Relaxed structures: CdCN2

In CdCN2, one Cd atom in 13 was replaced by Mn, Fe or Pb. All runs used one cell of 52 atoms, in which the atoms and the lattice relaxed.

Mn substituting for Cd in CdCN2 (R-3m), 1 in 13, spin-polarized, relaxed in r2SCAN:
{"group": "R-3", "cell": {"a": 12.731, "c": 14.528}, "sites": [["C", "3b", 0, 0, 0.5], ["C", "18f", 0.0257, 0.5904, 0.1669], ["C", "18f", 0.0503, 0.1759, 0.8347], ["Cd", "18f", 0.0278, 0.5898, 0.6661], ["Cd", "18f", 0.0519, 0.1796, 0.3327], ["Mn", "3a", 0, 0, 0], ["N", "6c", 0, 0, 0.4155], ["N", "18f", 0.0256, 0.5898, 0.2514], ["N", "18f", 0.0259, 0.5913, 0.0824], ["N", "18f", 0.0481, 0.1699, 0.919], ["N", "18f", 0.0522, 0.1808, 0.7502]]}

Mn substituting for Cd in CdCN2 (R-3m), 1 in 13, spin-polarized, relaxed in PBEsol:
{"group": "R-3", "cell": {"a": 12.646, "c": 14.48}, "sites": [["C", "3b", 0, 0, 0.5], ["C", "18f", 0.0255, 0.5904, 0.167], ["C", "18f", 0.0501, 0.1752, 0.8349], ["Cd", "18f", 0.028, 0.5897, 0.666], ["Cd", "18f", 0.052, 0.1796, 0.3326], ["Mn", "3a", 0, 0, 0], ["N", "6c", 0, 0, 0.4148], ["N", "18f", 0.0254, 0.5898, 0.2522], ["N", "18f", 0.0259, 0.5913, 0.0818], ["N", "18f", 0.0476, 0.1683, 0.9199], ["N", "18f", 0.0522, 0.1808, 0.7496]]}

Mn substituting for Cd in CdCN2 (R-3m), 1 in 13, spin-polarized, relaxed in r2SCAN+rVV10:
{"group": "R-3", "cell": {"a": 12.641, "c": 14.534}, "sites": [["C", "3b", 0, 0, 0.5], ["C", "18f", 0.0257, 0.4352, 0.1669], ["C", "18f", 0.0503, 0.8745, 0.8347], ["Cd", "18f", 0.0279, 0.4381, 0.6661], ["Cd", "18f", 0.052, 0.8724, 0.3327], ["Mn", "3a", 0, 0, 0], ["N", "6c", 0, 0, 0.4156], ["N", "18f", 0.0257, 0.4358, 0.2513], ["N", "18f", 0.0259, 0.4345, 0.0824], ["N", "18f", 0.048, 0.8784, 0.919], ["N", "18f", 0.0523, 0.8714, 0.7503]]}

Fe substituting for Cd in CdCN2 (R-3m), 1 in 13, spin-polarized, relaxed in r2SCAN:
{"group": "R-3", "cell": {"a": 12.7, "c": 14.518}, "sites": [["C", "3b", 0, 0, 0.5], ["C", "18f", 0.0256, 0.4348, 0.167], ["C", "18f", 0.0498, 0.876, 0.8353], ["Cd", "18f", 0.0291, 0.4394, 0.6658], ["Cd", "18f", 0.0522, 0.8725, 0.3325], ["Fe", "3a", 0, 0, 0], ["N", "6c", 0, 0, 0.4155], ["N", "18f", 0.0254, 0.4355, 0.2516], ["N", "18f", 0.0261, 0.4339, 0.0825], ["N", "18f", 0.0467, 0.8814, 0.9196], ["N", "18f", 0.0526, 0.8714, 0.7509]]}

Fe substituting for Cd in CdCN2 (R-3m), 1 in 13, spin-polarized, relaxed in PBEsol:
{"group": "R-3", "cell": {"a": 12.614, "c": 14.471}, "sites": [["C", "3b", 0, 0, 0.5], ["C", "18f", 0.0254, 0.4347, 0.1672], ["C", "18f", 0.0496, 0.8765, 0.8354], ["Cd", "18f", 0.0293, 0.4396, 0.6657], ["Cd", "18f", 0.0522, 0.8725, 0.3324], ["Fe", "3a", 0, 0, 0], ["N", "6c", 0, 0, 0.4148], ["N", "18f", 0.025, 0.4353, 0.2525], ["N", "18f", 0.0262, 0.434, 0.082], ["N", "18f", 0.0463, 0.8824, 0.9204], ["N", "18f", 0.0525, 0.8715, 0.7503]]}

Fe substituting for Cd in CdCN2 (R-3m), 1 in 13, spin-polarized, relaxed in r2SCAN+rVV10:
{"group": "R-3", "cell": {"a": 12.61, "c": 14.523}, "sites": [["C", "3b", 0, 0, 0.5], ["C", "18f", 0.0257, 0.4348, 0.167], ["C", "18f", 0.0498, 0.876, 0.8354], ["Cd", "18f", 0.0292, 0.4394, 0.6658], ["Cd", "18f", 0.0523, 0.8726, 0.3324], ["Fe", "3a", 0, 0, 0], ["N", "6c", 0, 0, 0.4155], ["N", "18f", 0.0255, 0.4356, 0.2515], ["N", "18f", 0.0261, 0.4338, 0.0825], ["N", "18f", 0.0466, 0.8815, 0.9196], ["N", "18f", 0.0527, 0.8713, 0.7509]]}

Pb substituting for Cd in CdCN2 (R-3m), 1 in 13, relaxed in r2SCAN:
{"group": "R-3", "cell": {"a": 12.897, "c": 14.596}, "sites": [["C", "3b", 0, 0, 0.5], ["C", "18f", 0.0253, 0.5879, 0.1665], ["C", "18f", 0.0534, 0.1879, 0.8305], ["Cd", "18f", 0.0212, 0.5898, 0.6679], ["Cd", "18f", 0.0498, 0.1788, 0.3341], ["N", "6c", 0, 0, 0.4159], ["N", "18f", 0.0249, 0.5889, 0.2507], ["N", "18f", 0.0254, 0.5864, 0.0824], ["N", "18f", 0.0495, 0.1777, 0.7467], ["N", "18f", 0.0569, 0.1971, 0.9143], ["Pb", "3a", 0, 0, 0]]}

Pb substituting for Cd in CdCN2 (R-3m), 1 in 13, relaxed in PBEsol:
{"group": "R-3", "cell": {"a": 12.817, "c": 14.553}, "sites": [["C", "3b", 0, 0, 0.5], ["C", "18f", 0.0253, 0.4373, 0.1665], ["C", "18f", 0.0534, 0.8655, 0.8305], ["Cd", "18f", 0.0214, 0.4315, 0.6679], ["Cd", "18f", 0.0499, 0.871, 0.3341], ["N", "6c", 0, 0, 0.4152], ["N", "18f", 0.025, 0.436, 0.2514], ["N", "18f", 0.0253, 0.4389, 0.0817], ["N", "18f", 0.0497, 0.8718, 0.746], ["N", "18f", 0.0567, 0.8599, 0.9149], ["Pb", "3a", 0, 0, 0]]}

Pb substituting for Cd in CdCN2 (R-3m), 1 in 13, relaxed in r2SCAN+rVV10:
{"group": "R-3", "cell": {"a": 12.804, "c": 14.601}, "sites": [["C", "3b", 0, 0, 0.5], ["C", "18f", 0.0252, 0.5877, 0.1666], ["C", "18f", 0.0534, 0.1879, 0.8304], ["Cd", "18f", 0.0212, 0.5898, 0.6679], ["Cd", "18f", 0.0496, 0.1788, 0.3341], ["N", "6c", 0, 0, 0.4159], ["N", "18f", 0.0246, 0.5888, 0.2507], ["N", "18f", 0.0254, 0.5862, 0.0825], ["N", "18f", 0.0493, 0.1774, 0.7467], ["N", "18f", 0.0571, 0.1974, 0.9142], ["Pb", "3a", 0, 0, 0]]}
